Relaxed structures from a DFT study of interstitial Mg in BN (F-43m)

They can include metastable forms, forms that only their symmetry keeps from distorting, and reference structures, such as a clean host or a free molecule. Many lattices were held, and may come from another functional.

A supercell with the defect (32 B, 1 Mg and 32 N atoms, charge +2), relaxed in r2SCAN:
65
Lattice="0 7.2267 0 -7.2267 0 0 0 0 7.2267" pbc="T T T"
B -1.834 1.824 0.017
B -0.017 3.64 0.017
B -5.403 5.393 0.017
B -3.586 7.21 0.017
B -5.275 1.951 0.145
B -0.145 7.082 0.145
N -2.71 0.903 0.916
N -0.904 2.711 0.904
N -6.323 4.517 0.916
N -2.71 4.517 0.906
N -4.516 6.323 0.904
N -6.323 0.903 0.979
N -4.463 2.764 0.958
N -0.957 6.269 0.958
B -1.834 0.002 1.834
B -3.586 1.805 1.834
B -0.017 1.824 1.834
B -5.422 3.641 1.834
B -1.808 3.615 1.808
B -7.225 5.393 1.834
B -3.612 5.419 1.808
B -5.403 7.21 1.834
N -4.505 0.903 2.71
N -0.915 0.903 2.71
N -6.323 2.722 2.71
N -2.71 2.712 2.71
N -4.515 4.517 2.71
N -0.905 4.517 2.71
N -6.323 6.311 2.71
N -2.71 6.321 2.71
B -3.586 0.002 3.586
B -5.403 1.824 3.587
B -1.834 1.805 3.586
B -7.225 3.641 3.586
B -3.612 3.615 3.612
B -5.422 5.393 3.586
B -1.808 5.419 3.612
B -0.017 7.21 3.587
N -6.323 0.903 4.441
N -2.71 0.903 4.505
N -4.516 2.711 4.516
N -0.957 2.764 4.463
N -6.323 4.517 4.505
N -2.71 4.517 4.515
N -4.463 6.269 4.463
N -0.904 6.323 4.516
B -0.145 1.951 5.276
B -5.275 7.082 5.276
B -3.586 1.824 5.403
B -5.403 3.64 5.403
B -1.834 3.641 5.422
B -3.586 5.393 5.422
B -0.017 5.393 5.403
B -1.834 7.21 5.403
Mg -6.323 0.903 6.323
N -4.441 0.903 6.324
N -0.979 0.903 6.324
N -2.71 2.722 6.324
N -6.323 2.786 6.324
N -4.505 4.517 6.324
N -0.915 4.517 6.324
N -6.323 6.247 6.324
N -2.71 6.311 6.324
B -3.586 3.64 7.225
B -1.834 5.393 7.225

A supercell with the defect (108 B, 1 Mg and 108 N atoms, charge +2), relaxed in r2SCAN:
217
Lattice="0 10.84 0 -10.84 0 0 0 0 10.84" pbc="T T T"
B -5.41 1.811 0.004
B -1.847 1.827 0.02
B -3.622 3.625 0.004
B -0.02 3.654 0.02
B -9.029 5.43 0.004
B -5.412 5.429 0.002
B -1.818 5.429 0.004
B -7.216 7.218 0.004
B -3.622 7.219 0.002
B -0.004 7.217 0.004
B -9.013 8.993 0.02
B -5.411 9.023 0.004
B -7.186 10.82 0.02
B -3.623 10.836 0.004
B -8.883 1.957 0.148
B -0.15 10.69 0.15
N -6.312 0.904 0.914
N -2.721 0.903 0.914
N -4.517 2.713 0.906
N -0.906 2.713 0.906
N -9.936 4.528 0.914
N -6.31 4.53 0.907
N -2.713 4.52 0.906
N -8.127 6.323 0.906
N -4.517 6.323 0.905
N -0.907 6.323 0.906
N -9.937 8.119 0.914
N -6.32 8.127 0.906
N -2.723 8.117 0.907
N -8.127 9.934 0.906
N -4.517 9.934 0.906
N -9.937 0.903 0.984
N -8.07 2.77 0.963
N -0.964 9.876 0.964
B -1.848 0.003 1.847
B -7.186 1.804 1.847
B -3.622 1.812 1.817
B -0.02 1.827 1.847
B -5.411 3.62 1.813
B -1.816 3.623 1.816
B -9.036 3.654 1.847
B -7.22 5.429 1.813
B -3.616 5.423 1.811
B -0.005 5.429 1.817
B -9.029 7.218 1.817
B -5.418 7.225 1.811
B -1.813 7.218 1.813
B -10.837 8.993 1.847
B -7.217 9.024 1.816
B -3.622 9.027 1.813
B -9.013 10.82 1.847
B -5.411 10.836 1.817
N -8.12 0.904 2.721
N -4.517 0.904 2.716
N -0.914 0.903 2.721
N -9.936 2.721 2.721
N -6.31 2.714 2.723
N -2.713 2.713 2.713
N -8.127 4.53 2.723
N -4.516 4.519 2.712
N -0.906 4.52 2.713
N -9.937 6.323 2.716
N -6.321 6.325 2.712
N -2.712 6.322 2.712
N -8.127 8.127 2.713
N -4.518 8.128 2.712
N -0.907 8.117 2.723
N -9.937 9.926 2.721
N -6.32 9.934 2.713
N -2.723 9.933 2.723
B -9.029 1.811 3.623
B -5.412 1.809 3.621
B -1.818 1.812 3.622
B -7.22 3.62 3.621
B -3.616 3.618 3.615
B -0.005 3.625 3.622
B -9.031 5.428 3.621
B -5.418 5.422 3.615
B -1.811 5.423 3.615
B -7.222 7.225 3.615
B -3.615 7.225 3.615
B -0.002 7.219 3.621
B -9.029 9.023 3.622
B -5.418 9.029 3.615
B -1.813 9.027 3.622
B -7.216 10.836 3.622
B -3.622 10.838 3.621
B -0.004 10.836 3.623
N -9.937 0.904 4.517
N -6.318 0.904 4.516
N -2.716 0.904 4.517
N -8.127 2.714 4.516
N -4.517 2.712 4.516
N -0.907 2.713 4.517
N -9.937 4.523 4.516
N -6.321 4.519 4.518
N -2.712 4.519 4.515
N -8.128 6.324 4.516
N -4.517 6.324 4.516
N -0.905 6.323 4.517
N -9.937 8.124 4.517
N -6.321 8.128 4.515
N -2.712 8.128 4.518
N -8.127 9.934 4.517
N -4.517 9.935 4.517
N -0.907 9.934 4.517
B -7.215 1.812 5.411
B -3.621 1.809 5.412
B -0.004 1.811 5.41
B -9.028 3.625 5.411
B -5.417 3.618 5.417
B -1.813 3.62 5.411
B -7.222 5.423 5.417
B -3.615 5.422 5.418
B -0.002 5.429 5.411
B -9.031 7.219 5.412
B -5.418 7.225 5.418
B -1.811 7.225 5.417
B -7.22 9.027 5.411
B -3.616 9.029 5.417
B -0.005 9.023 5.411
B -9.029 10.836 5.41
B -5.412 10.839 5.411
B -1.818 10.836 5.411
N -8.12 0.903 6.312
N -4.517 0.904 6.317
N -0.914 0.904 6.312
N -9.937 2.721 6.312
N -6.32 2.713 6.32
N -2.723 2.714 6.31
N -8.127 4.52 6.32
N -4.518 4.519 6.321
N -0.907 4.53 6.31
N -9.937 6.324 6.317
N -6.321 6.323 6.321
N -2.712 6.325 6.321
N -8.127 8.117 6.31
N -4.516 8.128 6.321
N -0.906 8.127 6.32
N -9.936 9.927 6.312
N -6.31 9.933 6.31
N -2.713 9.934 6.32
B -7.186 0.004 7.185
B -9.013 1.827 7.186
B -5.411 1.812 7.215
B -1.847 1.804 7.186
B -7.217 3.623 7.217
B -3.622 3.62 7.22
B -10.837 3.655 7.185
B -9.028 5.429 7.215
B -5.417 5.423 7.222
B -1.813 5.429 7.22
B -7.22 7.219 7.22
B -3.616 7.225 7.222
B -0.005 7.218 7.215
B -9.036 8.993 7.186
B -5.411 9.027 7.22
B -1.816 9.024 7.217
B -3.622 10.836 7.215
B -0.02 10.82 7.186
N -9.936 0.904 8.05
N -6.312 0.903 8.119
N -2.721 0.904 8.119
N -8.127 2.713 8.127
N -4.517 2.714 8.126
N -0.963 2.77 8.07
N -9.937 4.528 8.119
N -6.32 4.52 8.127
N -2.723 4.53 8.126
N -8.127 6.324 8.126
N -4.517 6.324 8.128
N -0.907 6.323 8.127
N -9.936 8.119 8.119
N -6.31 8.117 8.126
N -2.713 8.127 8.127
N -8.07 9.877 8.07
N -4.517 9.934 8.127
N -0.906 9.934 8.127
B -0.148 1.957 8.883
B -8.883 10.692 8.883
B -7.186 1.827 9.013
B -3.623 1.811 9.029
B -5.411 3.625 9.028
B -9.013 3.654 9.013
B -1.847 3.654 9.036
B -7.215 5.429 9.028
B -3.621 5.428 9.031
B -0.004 5.43 9.029
B -9.029 7.217 9.029
B -5.412 7.219 9.031
B -1.818 7.218 9.028
B -7.186 8.993 9.036
B -3.622 9.023 9.028
B -0.02 8.993 9.013
B -5.41 10.836 9.029
B -1.847 10.82 9.013
Mg -9.938 0.902 9.938
N -8.05 0.904 9.936
N -4.517 0.904 9.937
N -0.984 0.903 9.937
N -6.312 2.721 9.937
N -2.721 2.721 9.936
N -9.936 2.79 9.936
N -8.12 4.528 9.937
N -4.517 4.523 9.936
N -0.914 4.528 9.936
N -9.937 6.323 9.937
N -6.318 6.324 9.936
N -2.716 6.323 9.937
N -8.12 8.119 9.936
N -4.517 8.124 9.937
N -0.914 8.119 9.937
N -9.937 9.856 9.937
N -6.312 9.927 9.936
N -2.721 9.926 9.937
B -7.186 3.655 10.836
B -1.848 8.993 10.837

A supercell with the defect (32 B, 1 Mg and 32 N atoms, charge +2), relaxed in HSE06 with r2SCAN's correction to the forces for the k-mesh:
65
Lattice="0 7.1949 0 -7.1949 0 0 0 0 7.1949" pbc="T T T"
B -1.825 1.818 0.015
B -0.016 3.626 0.016
B -5.378 5.371 0.016
B -3.569 7.179 0.015
B -5.253 1.942 0.14
B -0.141 7.055 0.14
N -2.699 0.899 0.911
N -0.901 2.699 0.9
N -6.296 4.497 0.911
N -2.699 4.497 0.902
N -4.497 6.295 0.9
N -6.296 0.899 0.975
N -4.443 2.753 0.954
N -0.955 6.24 0.954
B -1.824 0.003 1.823
B -3.57 1.799 1.823
B -0.016 1.818 1.824
B -5.396 3.626 1.823
B -1.799 3.601 1.799
B -7.193 5.371 1.823
B -3.595 5.396 1.799
B -5.378 7.179 1.824
N -4.486 0.899 2.698
N -0.912 0.899 2.698
N -6.296 2.71 2.698
N -2.699 2.7 2.698
N -4.495 4.497 2.698
N -0.902 4.497 2.698
N -6.296 6.284 2.698
N -2.699 6.293 2.698
B -3.57 0.003 3.569
B -5.378 1.818 3.569
B -1.824 1.799 3.569
B -7.193 3.626 3.569
B -3.595 3.601 3.594
B -5.396 5.372 3.569
B -1.799 5.396 3.594
B -0.016 7.179 3.569
N -6.296 0.899 4.422
N -0.955 2.753 4.442
N -4.443 6.241 4.442
N -2.699 0.899 4.485
N -4.497 2.699 4.496
N -6.296 4.497 4.485
N -2.699 4.497 4.495
N -0.901 6.295 4.496
B -0.141 1.942 5.252
B -5.253 7.055 5.252
B -3.569 1.818 5.377
B -5.378 3.626 5.377
B -1.824 3.626 5.395
B -3.57 5.371 5.395
B -0.016 5.371 5.377
B -1.825 7.179 5.377
Mg -6.296 0.9 6.295
N -4.423 0.899 6.296
N -0.976 0.899 6.296
N -2.699 2.71 6.296
N -6.297 2.773 6.296
N -4.486 4.497 6.296
N -0.912 4.497 6.296
N -6.296 6.22 6.296
N -2.699 6.284 6.296
B -3.57 3.626 7.192
B -1.824 5.371 7.192

A supercell with the defect (32 B, 1 Mg and 32 N atoms, charge +2), relaxed in PBEsol with r2SCAN's correction to the forces for the k-mesh:
65
Lattice="0 7.2134 0 -7.2134 0 0 0 0 7.2134" pbc="T T T"
B -1.83 1.823 0.016
B -0.016 3.636 0.016
B -5.392 5.385 0.016
B -3.578 7.198 0.016
B -5.265 1.95 0.142
B -0.143 7.07 0.143
N -2.706 0.901 0.914
N -0.903 2.705 0.903
N -6.313 4.508 0.914
N -2.706 4.508 0.904
N -4.509 6.311 0.903
N -6.313 0.901 0.98
N -4.452 2.762 0.959
N -0.96 6.254 0.959
B -1.829 0.003 1.828
B -3.579 1.804 1.828
B -0.016 1.823 1.829
B -5.41 3.635 1.828
B -1.804 3.61 1.803
B -7.211 5.385 1.828
B -3.604 5.41 1.803
B -5.392 7.198 1.829
N -4.497 0.902 2.705
N -0.915 0.901 2.705
N -6.313 2.717 2.705
N -2.706 2.707 2.705
N -4.507 4.508 2.705
N -0.905 4.508 2.705
N -6.313 6.299 2.705
N -2.706 6.309 2.705
B -3.579 0.003 3.578
B -5.391 1.823 3.577
B -1.829 1.804 3.578
B -7.211 3.635 3.578
B -3.604 3.61 3.603
B -5.41 5.385 3.578
B -1.804 5.41 3.603
B -0.016 7.198 3.578
N -6.312 0.902 4.431
N -2.706 0.902 4.497
N -4.508 2.706 4.508
N -0.96 2.762 4.452
N -6.313 4.508 4.497
N -2.706 4.508 4.506
N -4.452 6.255 4.452
N -0.903 6.311 4.508
B -0.142 1.95 5.264
B -5.264 7.072 5.264
B -3.578 1.823 5.39
B -5.391 3.636 5.391
B -1.829 3.635 5.409
B -3.579 5.385 5.409
B -0.016 5.385 5.391
B -1.83 7.198 5.391
Mg -6.312 0.902 6.311
N -4.431 0.902 6.312
N -0.981 0.901 6.312
N -2.706 2.717 6.312
N -6.313 2.783 6.312
N -4.497 4.508 6.312
N -0.915 4.508 6.312
N -6.313 6.233 6.312
N -2.706 6.299 6.312
B -3.579 3.635 7.21
B -1.829 5.385 7.21
